Relaxed structures: SnGe4STe4

Films of SnGe4STe4 with (11-20) faces were cut to different thicknesses. Each has the bulk's composition, and bare surfaces. Indices refer to the conventional cell of the ordered crystal (R3m). The in-plane lattice was held at the bulk's, and all atoms relaxed.

SnGe4STe4 (R3m), relaxed in PBEsol (VASP):
{"group": "R3m", "cell": {"a": 4.146, "c": 51.917}, "sites": [["Ge", "3a", 0, 0, 0.1999], ["Ge", "3a", 0, 0, 0.3981], ["Ge", "3a", 0, 0, 0.7988], ["Ge", "3a", 0, 0, 0.9973], ["S", "3a", 0, 0, 0.8997], ["Sn", "3a", 0, 0, 0.5918], ["Te", "3a", 0, 0, 0.1029], ["Te", "3a", 0, 0, 0.3017], ["Te", "3a", 0, 0, 0.504], ["Te", "3a", 0, 0, 0.7023]]}

SnGe4STe4 (R3m), relaxed in WC (SIESTA):
{"group": "R3m", "cell": {"a": 4.192, "c": 52.465}, "sites": [["Ge", "3a", 0, 0, 0.0028], ["Ge", "3a", 0, 0, 0.2012], ["Ge", "3a", 0, 0, 0.602], ["Ge", "3a", 0, 0, 0.8], ["S", "3a", 0, 0, 0.1003], ["Sn", "3a", 0, 0, 0.4081], ["Te", "3a", 0, 0, 0.2978], ["Te", "3a", 0, 0, 0.4958], ["Te", "3a", 0, 0, 0.6985], ["Te", "3a", 0, 0, 0.897]]}

The (11-20) surface of SnGe4STe4 (R3m), 4.2 Å film, relaxed in PBEsol (VASP):
20
Lattice="17.474 -0.0384 0 -0.9677 7.1142 0 0 0 15.0959" pbc="T T F"
Te 11.766 2.858 6.372
Te 14.884 5.705 6.371
Te 8.626 0.013 6.46
Te 1.527 1.475 6.529
Sn 2.9 6.233 6.544
Ge 6.754 2.128 6.658
Ge 13.89 0.652 6.946
Ge 16.989 3.462 6.894
Ge 9.826 4.909 6.92
S 4.768 4.393 7.099
S 5.252 0.836 7.997
Ge 13.407 4.209 8.15
Ge 10.31 1.352 8.176
Ge 16.505 7.019 8.202
Ge 6.27 5.685 8.438
Sn 3.384 2.676 8.552
Te 8.142 3.57 8.636
Te 1.044 5.032 8.567
Te 15.368 2.147 8.724
Te 11.282 6.415 8.724

The (11-20) surface of SnGe4STe4 (R3m), 4.2 Å film, relaxed in WC (SIESTA):
20
Lattice="17.6573 -0.0407 0 -0.9787 7.1946 0 0 0 15.0959" pbc="T T F"
Te 11.893 2.877 6.345
Te 15.051 5.781 6.34
Te 1.562 1.534 6.447
Te 7.73 7.167 6.428
Sn 2.91 6.345 6.579
Ge 6.8 2.108 6.687
Ge -0.469 3.59 6.928
Ge 9.919 4.942 6.929
Ge 14.042 0.658 6.952
S 4.817 4.41 6.983
S 5.306 0.812 8.113
Ge 13.553 4.255 8.144
Ge 10.409 1.345 8.167
Ge -0.958 7.187 8.168
Ge 6.31 5.705 8.409
Sn 3.399 2.748 8.517
Te 1.073 5.131 8.649
Te 8.219 3.57 8.668
Te 15.54 2.184 8.756
Te 11.404 6.474 8.75

The (11-20) surface of SnGe4STe4 (R3m), 6.3 Å film, relaxed in PBEsol (VASP):
30
Lattice="17.474 -0.0384 0 -0.9677 7.1142 0 0 0 17.1918" pbc="T T F"
Te 1.366 1.512 6.504
Sn 3.18 6.37 6.531
Te 8.579 0.052 6.553
Te 11.68 2.889 6.589
Te 14.807 5.751 6.588
Ge 14.045 0.53 6.723
Ge 6.697 1.781 6.74
Ge 9.908 4.74 6.728
Ge -0.24 3.484 6.753
S 4.681 4.463 6.803
Ge 17.405 0.057 8.596
S 5.282 0.696 8.596
Ge 10.147 1.411 8.596
Te 15.401 2.224 8.596
Sn 3.305 2.938 8.596
Te 8.077 3.512 8.596
Ge 13.29 4.291 8.596
Te 1.177 5.208 8.596
Ge 6.102 5.637 8.596
Te 11.254 6.44 8.596
Ge -0.24 3.484 10.439
S 4.681 4.463 10.388
Ge 14.045 0.53 10.469
Ge 6.697 1.781 10.452
Ge 9.908 4.74 10.463
Te 8.579 0.052 10.639
Te 11.68 2.889 10.603
Te 14.807 5.751 10.604
Te 1.366 1.512 10.688
Sn 3.18 6.37 10.661

The (11-20) surface of SnGe4STe4 (R3m), 6.3 Å film, relaxed in WC (SIESTA):
30
Lattice="17.6573 -0.0407 0 -0.9787 7.1946 0 0 0 17.1918" pbc="T T F"
Te 8.656 0.071 6.517
Te 1.397 1.52 6.47
Te 11.8 2.927 6.55
Sn 3.191 6.418 6.515
Te 14.965 5.81 6.55
Ge 14.203 0.538 6.688
Ge 6.763 1.835 6.716
Ge -0.241 3.509 6.699
Ge 10.02 4.808 6.691
S 4.727 4.499 6.777
Ge 17.603 0.03 8.596
S 5.31 0.716 8.596
Ge 10.255 1.426 8.596
Te 15.567 2.251 8.596
Sn 3.34 2.934 8.596
Te 8.163 3.579 8.596
Ge 13.44 4.325 8.596
Te 1.173 5.24 8.596
Ge 6.174 5.714 8.596
Te 11.372 6.524 8.596
S 4.727 4.499 10.415
Ge 14.203 0.538 10.503
Ge 6.763 1.835 10.476
Ge -0.241 3.509 10.493
Ge 10.02 4.808 10.501
Te 11.8 2.927 10.642
Te 14.965 5.81 10.642
Te 8.656 0.071 10.675
Te 1.397 1.52 10.721
Sn 3.191 6.418 10.676

The (11-20) surface of SnGe4STe4 (R3m), 8.4 Å film, relaxed in PBEsol (VASP):
40
Lattice="17.474 -0.0384 0 -0.9677 7.1142 0 0 0 19.2877" pbc="T T F"
Te 1.507 1.521 6.401
Te 11.761 2.858 6.386
Te 14.861 5.739 6.386
Te 8.578 -0.013 6.462
Sn 3.011 6.35 6.665
Ge 6.685 1.969 6.842
Ge -0.441 3.46 6.81
S 4.754 4.405 6.825
Ge 9.887 4.866 6.826
Ge 13.938 0.611 6.888
Ge 0.017 0.016 8.192
Ge 10.286 1.327 8.212
Ge 13.41 4.206 8.197
S 5.251 0.785 8.425
Sn 3.352 2.819 8.41
Ge 6.204 5.618 8.362
Te 8.188 3.591 8.611
Te 0.997 5.036 8.55
Te 15.382 2.159 8.685
Te 11.287 6.408 8.682
Te 11.771 2.851 10.606
Te 14.898 5.716 10.603
Te 8.671 0.033 10.677
Te 1.48 1.479 10.738
Ge 6.688 2.061 10.926
S 4.767 4.342 10.863
Sn 2.868 6.376 10.878
Ge 13.894 0.649 11.091
Ge -0.467 3.573 11.096
Ge 9.803 4.884 11.075
Ge 13.454 4.168 12.4
Ge 6.201 5.527 12.446
S 5.238 0.847 12.463
Ge 10.371 1.309 12.462
Ge -0.925 7.017 12.478
Sn 3.495 2.793 12.622
Te 8.094 3.544 12.825
Te 15.345 2.182 12.902
Te 1.023 5.078 12.887
Te 11.277 6.416 12.902

The (11-20) surface of SnGe4STe4 (R3m), 8.4 Å film, relaxed in WC (SIESTA):
40
Lattice="17.6573 -0.0407 0 -0.9787 7.1946 0 0 0 19.2877" pbc="T T F"
Te 1.534 1.535 6.348
Te 11.882 2.894 6.335
Te 15.02 5.801 6.334
Te 8.655 -0.004 6.415
Sn 3.034 6.428 6.655
Ge 14.088 0.612 6.84
Ge 6.743 1.996 6.828
Ge -0.427 3.496 6.774
S 4.799 4.448 6.769
Ge 9.986 4.918 6.782
Ge 0.028 0.011 8.159
Ge 10.39 1.342 8.18
Ge 13.556 4.247 8.167
Ge 6.258 5.684 8.344
Sn 3.389 2.85 8.397
S 5.299 0.784 8.466
Te 1.021 5.094 8.549
Te 8.265 3.636 8.597
Te 15.548 2.182 8.659
Te 11.402 6.483 8.654
Te 11.891 2.886 10.634
Te 15.059 5.779 10.628
Te 8.754 0.039 10.691
Te 1.51 1.497 10.739
S 4.81 4.381 10.822
Ge 6.748 2.086 10.944
Sn 2.9 6.447 10.891
Ge 14.045 0.65 11.121
Ge -0.461 3.608 11.129
Ge 9.901 4.939 11.107
Ge 13.598 4.209 12.447
S 5.289 0.85 12.519
Ge 10.475 1.321 12.505
Ge 6.254 5.593 12.459
Ge -0.917 7.093 12.514
Sn 3.524 2.831 12.632
Te 8.165 3.593 12.873
Te 1.045 5.132 12.94
Te 15.509 2.204 12.953
Te 11.392 6.491 12.953
